Relaxed structures: SrAgAl6

In SrAgAl6, one Ag atom in 4 was replaced by Cu or Zn. All runs used one cell of 32 atoms, in which the atoms and the lattice relaxed.

Cu substituting for Ag in SrAgAl6 (P4/mmm), 1 in 4, relaxed in r2SCAN:
{"group": "I4/mmm", "cell": {"a": 8.8, "c": 16.865}, "sites": [["Ag", "2b", 0, 0, 0.5], ["Ag", "4c", 0, 0.5, 0], ["Al", "16m", 0.249, 0.249, 0.1733], ["Al", "16n", 0, 0.2397, 0.083], ["Al", "16n", 0, 0.2502, 0.4145], ["Cu", "2a", 0, 0, 0], ["Sr", "4d", 0, 0.5, 0.25], ["Sr", "4e", 0, 0, 0.2526]]}

Cu substituting for Ag in SrAgAl6 (P4/mmm), 1 in 4, relaxed in PBEsol:
{"group": "I4/mmm", "cell": {"a": 8.747, "c": 16.81}, "sites": [["Ag", "2b", 0, 0, 0.5], ["Ag", "4c", 0, 0.5, 0], ["Al", "16m", 0.2489, 0.2489, 0.1739], ["Al", "16n", 0, 0.2401, 0.0831], ["Al", "16n", 0, 0.2502, 0.4143], ["Cu", "2a", 0, 0, 0], ["Sr", "4d", 0, 0.5, 0.25], ["Sr", "4e", 0, 0, 0.2526]]}

Cu substituting for Ag in SrAgAl6 (P4/mmm), 1 in 4, relaxed in HSE06:
{"group": "I4/mmm", "cell": {"a": 8.83, "c": 16.818}, "sites": [["Ag", "2b", 0, 0, 0.5], ["Ag", "4c", 0, 0.5, 0], ["Al", "16m", 0.2492, 0.2492, 0.1733], ["Al", "16n", 0, 0.2403, 0.0833], ["Al", "16n", 0, 0.2501, 0.4143], ["Cu", "2a", 0, 0, 0], ["Sr", "4d", 0, 0.5, 0.25], ["Sr", "4e", 0, 0, 0.2523]]}

Zn substituting for Ag in SrAgAl6 (P4/mmm), 1 in 4, relaxed in r2SCAN:
{"group": "I4/mmm", "cell": {"a": 8.849, "c": 16.853}, "sites": [["Ag", "2b", 0, 0, 0.5], ["Ag", "4c", 0, 0.5, 0], ["Al", "16m", 0.2497, 0.2497, 0.1732], ["Al", "16n", 0, 0.2477, 0.0846], ["Al", "16n", 0, 0.2498, 0.4146], ["Sr", "4d", 0, 0.5, 0.25], ["Sr", "4e", 0, 0, 0.2516], ["Zn", "2a", 0, 0, 0]]}

Zn substituting for Ag in SrAgAl6 (P4/mmm), 1 in 4, relaxed in PBEsol:
{"group": "I4/mmm", "cell": {"a": 8.795, "c": 16.798}, "sites": [["Ag", "2b", 0, 0, 0.5], ["Ag", "4c", 0, 0.5, 0], ["Al", "16m", 0.2496, 0.2496, 0.1738], ["Al", "16n", 0, 0.2479, 0.0848], ["Al", "16n", 0, 0.2499, 0.4144], ["Sr", "4d", 0, 0.5, 0.25], ["Sr", "4e", 0, 0, 0.252], ["Zn", "2a", 0, 0, 0]]}

Zn substituting for Ag in SrAgAl6 (P4/mmm), 1 in 4, relaxed in HSE06:
{"group": "I4/mmm", "cell": {"a": 8.905, "c": 16.747}, "sites": [["Ag", "2b", 0, 0, 0.5], ["Ag", "4c", 0, 0.5, 0], ["Al", "16m", 0.2499, 0.2499, 0.1731], ["Al", "16n", 0, 0.2482, 0.0848], ["Al", "16n", 0, 0.2495, 0.4146], ["Sr", "4d", 0, 0.5, 0.25], ["Sr", "4e", 0, 0, 0.2511], ["Zn", "2a", 0, 0, 0]]}
